Relaxed structures: VNbCN

In VNbCN, every N atom was replaced by B, P or S. Each began in the structure of VNbCN, and the atoms and the lattice relaxed within its symmetry.

VNbCB (R3m), relaxed in PBEsol (our DFT code):
{"group": "R3m", "cell": {"a": 3.083, "c": 15.062}, "sites": [["B", "3a", 0, 0, 0.5062], ["C", "3a", 0, 0, 0.9942], ["Nb", "3a", 0, 0, 0.747], ["V", "3a", 0, 0, 0.2527]]}

VNbCP (R3m), relaxed in PBEsol (our DFT code):
{"group": "R3m", "cell": {"a": 3.145, "c": 17.182}, "sites": [["C", "3a", 0, 0, 0.0061], ["Nb", "3a", 0, 0, 0.2694], ["P", "3a", 0, 0, 0.4946], ["V", "3a", 0, 0, 0.7299]]}

VNbCS (R3m), relaxed in PBE (Quantum ESPRESSO):
{"group": "R3m", "cell": {"a": 3.204, "c": 17.237}, "sites": [["C", "3a", 0, 0, 0.9935], ["Nb", "3a", 0, 0, 0.7299], ["S", "3a", 0, 0, 0.5018], ["V", "3a", 0, 0, 0.2748]]}

VNbCS (R3m), relaxed in r2SCAN (our DFT code):
{"group": "R3m", "cell": {"a": 3.227, "c": 16.993}, "sites": [["C", "3a", 0, 0, 0.9937], ["Nb", "3a", 0, 0, 0.7289], ["S", "3a", 0, 0, 0.502], ["V", "3a", 0, 0, 0.2753]]}

VNbCB (R3m), held on the lattice of VNbCN, relaxed in PBEsol (our DFT code):
{"group": "R3m", "cell": {"a": 3.031, "c": 14.755}, "sites": [["B", "3a", 0, 0, 0.4934], ["C", "3a", 0, 0, 0.0064], ["Nb", "3a", 0, 0, 0.2527], ["V", "3a", 0, 0, 0.7476]]}
